Relaxed structures: Al2AsSb

In Al2AsSb, one As atom in 8 was replaced by Si, P or Se. All runs used one cell of 32 atoms, in which the atoms and the lattice relaxed.

Si substituting for As in Al2AsSb (Pmn21), 1 in 8, relaxed in PBEsol (VASP):
32
Lattice="0.0026 -5.9225 -8.3499 0.0026 -5.9225 8.3499 -8.3849 -5.9188 0" pbc="T T T"
Si -5.147 -10.383 -6.262
Al -3.31 -8.787 -6.262
Sb -7.262 -13.306 -4.167
Al -5.11 -11.703 -4.206
As -3.223 -7.399 -4.175
Al -1.17 -6.04 -4.178
Al -7.193 -14.925 -2.078
As -5.152 -10.375 -2.081
Sb -1.102 -10.349 -2.091
Al -7.196 -9.002 -2.097
Al -3.258 -8.78 -2.094
Sb -1.104 -4.426 -2.084
Sb -7.282 -13.305 0.012
As -3.22 -13.322 0.001
Al -1.167 -11.963 0.003
Al -5.122 -11.738 0.002
Sb -7.265 -7.384 -0.008
As -3.235 -7.414 -0.011
Al -1.19 -6.041 0.007
Al -5.113 -5.781 0.032
Al -7.157 -14.958 2.087
As -5.152 -10.368 2.087
Sb -1.108 -10.334 2.087
Al -7.2 -8.997 2.087
Al -3.265 -8.767 2.087
Sb -1.12 -4.41 2.087
Sb -7.282 -13.305 4.163
Al -5.122 -11.738 4.173
As -3.235 -7.414 4.186
Al -1.19 -6.041 4.168
As -5.152 -10.375 6.256
Al -3.258 -8.78 6.269

P substituting for As in Al2AsSb (Pmn21), 1 in 8, relaxed in PBEsol (VASP):
32
Lattice="0.0003 -5.8912 -8.3531 0.0003 -5.8912 8.3531 -8.3722 -5.8908 0" pbc="T T T"
P -5.142 -10.31 -6.265
Al -3.302 -8.772 -6.265
Sb -7.257 -13.231 -4.183
Al -5.12 -11.64 -4.235
As -3.236 -7.38 -4.186
Al -1.185 -6.01 -4.183
Al -7.187 -14.834 -2.091
As -5.145 -10.315 -2.108
Sb -1.107 -10.299 -2.087
Al -7.187 -8.943 -2.085
Al -3.258 -8.726 -2.085
Sb -1.107 -4.408 -2.089
Sb -7.259 -13.256 0.012
As -3.236 -13.271 0.009
Al -1.185 -11.901 0.006
Al -5.121 -11.679 -0.009
As -3.238 -7.355 0.008
Sb -7.258 -7.34 0.006
Al -1.178 -6.009 0.005
Al -5.12 -5.748 0.058
Al -7.133 -14.879 2.088
As -5.142 -10.314 2.088
Sb -1.085 -10.295 2.088
Al -7.195 -8.947 2.088
Al -3.242 -8.731 2.088
Sb -1.119 -4.405 2.088
Sb -7.259 -13.256 4.165
Al -5.121 -11.679 4.185
As -3.238 -7.355 4.168
Al -1.178 -6.009 4.172
As -5.145 -10.315 6.284
Al -3.258 -8.726 6.261

Se substituting for As in Al2AsSb (Pmn21), 1 in 8, relaxed in PBEsol (VASP):
32
Lattice="0.0009 -5.8601 -8.4603 0.0009 -5.8601 8.4603 -8.3874 -5.8587 0" pbc="T T T"
Se -5.149 -10.269 -6.345
Al -3.19 -8.637 -6.345
Sb -7.283 -13.172 -4.24
As -3.246 -7.345 -4.225
Al -1.195 -5.973 -4.229
Al -5.125 -11.635 -4.128
Al -7.207 -14.761 -2.126
As -5.153 -10.252 -2.083
Sb -1.116 -10.251 -2.115
Al -7.208 -8.901 -2.104
Al -3.262 -8.671 -2.107
Sb -1.117 -4.391 -2.115
Al -5.126 -5.775 -0.102
Sb -7.258 -13.179 -0.013
As -3.245 -13.205 -0.005
Al -1.194 -11.834 -0.002
Al -5.119 -11.597 0.014
Sb -7.284 -7.312 0.009
As -3.227 -7.334 0.008
Al -1.175 -5.976 -0.003
Al -7.256 -14.724 2.115
As -5.15 -10.265 2.115
Sb -1.121 -10.26 2.115
Al -7.197 -8.9 2.115
Al -3.264 -8.673 2.115
Sb -1.104 -4.404 2.115
Sb -7.258 -13.179 4.243
Al -5.119 -11.597 4.216
As -3.227 -7.334 4.222
Al -1.175 -5.976 4.233
As -5.153 -10.252 6.313
Al -3.262 -8.671 6.337
